CsRbK2Ca4Sb4 (I4mm)

This crystal was modelled from RbKCa2Sb2 (P4mm) by replacing 50% of the Rb by Cs in an ordered pattern.

We optimised the atoms and lattice with plane-wave HSE06 in VASP, keeping the symmetry. For comparison we relaxed it with r2SCAN (VASP) and the machine-learned potential PET-OMat-S.

Computing times, on virtual CPUs of a shared Intel Xeon server
Method | k-points | One run
HSE06 (VASP) | 2×2×2 | not given
r2SCAN (VASP) | 4×4×4 | not given
rSCAN (GPAW) | 4×4×4 | 24 min on 8 CPUs
HSEsol (VASP) | 2×2×2 | not given
PET-OMat-S | n/a | under 1 s on 1 CPU
One run is the wall time to compute the 12-atom cell from scratch, at fixed geometry with those k-points, plus any analysis of its bands, orbitals and charges, which differs between methods. Semilocal runs correct the energies, forces and stresses of HSE06 (VASP) and HSEsol (VASP) for a coarse k-mesh, and a single run's time leaves them out.

Spin-orbit coupling is left out of the properties listed below, though the crystal holds Sb. The HSE06 k-mesh is coarse, which can put its gap about 0.05 eV off.

The crystal is tetragonal (I4mm). Its primitive cell in fractional coordinates:
a, b, c = 7.618, 7.618, 10.064 Å; α, β, γ = 112.24°, 112.24°, 90°
K 0.1347 0.6347 0.2694
K 0.6347 0.1347 0.2694
Ca 0.0665 0.0665 0.634
Ca 0.5675 0.5675 0.634
Ca 0.5675 0.0665 0.634
Ca 0.0665 0.5675 0.634
Cs 0.0016 0.0016 0.0033
Rb 0.499 0.499 0.998
Sb 0.2212 0.2212 0.4424
Sb 0.7169 0.7169 0.4339
Sb 0.4161 0.9161 0.8322
Sb 0.9161 0.4161 0.8322

Property | HSE06 | r2SCAN | PET-OMat-S
Band gap (eV) | 2.08 | 1.88 | n/a
Formation energy (eV/atom) | −0.904 | −0.989 | −0.799
Volume per atom (Å³) | 41.11 | 41.05 | 41.33
Bulk modulus (GPa) | n/a | n/a | 18
Harmonic-mean electron mass (m_e) | n/a | 0.664 | n/a

Local-orbital vdW-DF2 in the program SIESTA disagrees on the harmonic-mean electron mass, giving 0.208 m_e. The hybrid HSEsol in the program VASP disagrees on the harmonic-mean electron mass, giving 0.235 m_e.

At 0 K, PET-OMat-S finds no imaginary vibration in a supercell of 48 atoms.